Relaxed structures: CrNbCN

Films of CrNbCN with (11-20) faces were cut to different thicknesses. Each has the bulk's composition, and bare surfaces. The in-plane lattice was held at the bulk's, and all atoms relaxed.

CrNbCN (R3m), spin-polarized, relaxed in PBEsol:
{"group": "R3m", "cell": {"a": 3.059, "c": 14.391}, "sites": [["C", "3a", 0, 0, 0.5092], ["Cr", "3a", 0, 0, 0.2401], ["N", "3a", 0, 0, 0.9981], ["Nb", "3a", 0, 0, 0.7526]]}

The (11-20) surface of CrNbCN (R3m), 4.6 Å film, spin-polarized, relaxed in PBEsol:
12
Lattice="5.1118 0.0002 0 -1.8306 4.9719 0 0 0 16.059" pbc="T T F"
N -0.829 2.406 6.457
Nb 2.607 3.697 6.612
C 0.566 4.898 6.561
Cr 0.687 1.34 6.839
Nb 3.353 1.259 8.029
C 1.596 2.55 8.029
Cr 0.071 3.834 8.029
N -1.81 4.963 8.029
Cr 0.687 1.34 9.22
Nb 2.607 3.697 9.447
C 0.566 4.898 9.498
N -0.829 2.406 9.602

The (11-20) surface of CrNbCN (R3m), 4.6 Å film, spin-polarized, relaxed in r2SCAN (doubtful):
12
Lattice="5.1906 0.0109 0 -1.8484 5.0202 0 0 0 16.059" pbc="T T F"
C 0.665 4.989 6.517
Cr 0.884 1.254 6.603
N 4.208 2.553 6.559
Nb 2.557 3.749 6.592
Nb 3.458 1.302 8.029
C 1.623 2.532 8.029
Cr 0.011 3.828 8.029
N 3.344 4.982 8.029
Cr 0.884 1.254 9.456
N 4.208 2.553 9.5
Nb 2.557 3.749 9.467
C 0.665 4.989 9.542

The (11-20) surface of CrNbCN (R3m), 6.1 Å film, spin-polarized, relaxed in PBEsol:
16
Lattice="5.1118 0.0002 0 -1.8306 4.9719 0 0 0 17.5885" pbc="T T F"
N -0.811 2.453 6.463
C 0.641 4.953 6.5
Nb 2.615 3.63 6.623
Cr 0.669 1.358 6.899
Cr -0.014 3.815 7.702
Nb 3.359 1.238 7.983
N -1.79 4.899 7.978
C 1.514 2.514 8.077
C 2.429 0.028 9.511
N -0.874 2.413 9.611
Nb 2.444 3.724 9.606
Cr 0.901 1.329 9.887
Cr -0.247 3.843 10.69
Nb 3.53 1.144 10.965
C 1.556 2.467 11.088
N -1.726 4.939 11.125

The (11-20) surface of CrNbCN (R3m), 6.1 Å film, spin-polarized, relaxed in r2SCAN (doubtful):
16
Lattice="5.1906 0.0109 0 -1.8484 5.0202 0 0 0 17.5885" pbc="T T F"
C 0.759 4.966 6.476
Cr 0.825 1.279 6.598
N -0.928 2.563 6.579
Nb 2.523 3.77 6.64
Nb 3.401 1.253 7.862
C 1.612 2.527 7.999
Cr -0.024 3.782 7.977
N -1.838 4.996 7.961
C 2.536 0.017 9.589
Cr 0.9 1.272 9.611
N -0.914 2.485 9.628
Nb 2.477 3.763 9.727
Nb 3.447 1.26 10.948
N -0.004 0.053 11.009
Cr -0.099 3.789 10.99
C 1.683 2.456 11.113

The (11-20) surface of CrNbCN (R3m), 7.6 Å film, spin-polarized, relaxed in PBEsol:
20
Lattice="5.1118 0.0002 0 -1.8306 4.9719 0 0 0 19.118" pbc="T T F"
N -0.805 2.466 6.475
C 0.584 4.939 6.516
Nb 2.676 3.691 6.632
Cr 0.67 1.363 6.868
Cr 0.071 3.822 7.779
Nb 3.375 1.27 7.971
C 1.547 2.509 8.022
N -1.755 4.96 8.048
Cr 0.812 1.168 9.559
N 4.114 2.369 9.559
Nb 2.35 3.69 9.559
C 0.564 4.881 9.559
Nb 3.375 1.27 11.147
C 1.547 2.509 11.096
N -1.755 4.96 11.07
Cr 0.071 3.822 11.339
Cr 0.67 1.363 12.25
Nb 2.676 3.691 12.486
N -0.805 2.466 12.643
C 0.584 4.939 12.602

The (11-20) surface of CrNbCN (R3m), 7.6 Å film, spin-polarized, relaxed in r2SCAN (doubtful):
20
Lattice="5.1906 0.0109 0 -1.8484 5.0202 0 0 0 19.118" pbc="T T F"
C 0.792 4.971 6.454
Cr 0.805 1.289 6.579
N 4.247 2.565 6.585
Nb 2.526 3.75 6.592
Nb 3.39 1.216 7.888
C 1.606 2.518 7.98
Cr -0.036 3.784 7.991
N -1.837 5 7.965
Cr 0.931 1.33 9.559
N -0.893 2.537 9.559
Nb 2.497 3.786 9.559
C 0.685 5.017 9.559
C 1.606 2.518 11.138
Cr -0.036 3.784 11.127
Nb 3.39 1.216 11.23
N -1.837 5 11.153
Cr 0.805 1.289 12.539
N 4.247 2.565 12.533
Nb 2.526 3.75 12.526
C 0.792 4.971 12.664

The (11-20) surface of CrNbCN (R3m), 9.2 Å film, spin-polarized, relaxed in PBEsol:
24
Lattice="5.1118 0.0002 0 -1.8306 4.9719 0 0 0 20.6475" pbc="T T F"
N -0.795 2.459 6.496
C 0.617 4.968 6.529
Nb 2.681 3.686 6.652
Cr 0.677 1.351 6.915
Cr 0.088 3.818 7.752
Nb 3.38 1.273 8.009
C 1.554 2.508 8.028
N -1.763 4.94 8.058
C 0.553 4.898 9.506
Cr 0.855 1.208 9.592
N 4.173 2.472 9.619
Nb 2.364 3.707 9.582
N 3.257 4.958 11.029
Nb 3.279 1.222 11.066
C 1.469 2.412 11.141
Cr -0.06 3.694 11.055
C 2.469 0.022 12.619
N -0.848 2.454 12.589
Nb 2.465 3.759 12.638
Cr 1.003 1.332 12.895
Cr -0.238 3.837 13.732
Nb 3.596 1.2 13.995
C 1.533 2.482 14.118
N -1.71 4.945 14.151

The (11-20) surface of CrNbCN (R3m), 9.2 Å film, spin-polarized, relaxed in r2SCAN (doubtful):
24
Lattice="5.1906 0.0109 0 -1.8484 5.0202 0 0 0 20.6475" pbc="T T F"
C 0.768 4.963 6.452
Cr 0.813 1.279 6.612
N 4.246 2.558 6.577
Nb 2.523 3.745 6.59
Nb 3.393 1.217 7.859
C 1.603 2.502 7.983
Cr -0.032 3.777 7.987
N -1.837 5.015 7.951
C 0.677 5.011 9.545
Cr 0.926 1.311 9.575
N -0.888 2.545 9.59
Nb 2.492 3.787 9.561
N 0.036 0.035 11.058
Nb 3.416 1.277 11.087
C 1.601 2.501 11.102
Cr 0.002 3.821 11.072
Cr 0.892 1.267 12.661
N -0.913 2.505 12.697
C 0.679 5.013 12.665
Nb 2.469 3.727 12.789
Cr -0.111 3.789 14.036
N 5.171 0.048 14.071
Nb 3.447 1.235 14.058
C 1.693 2.453 14.195
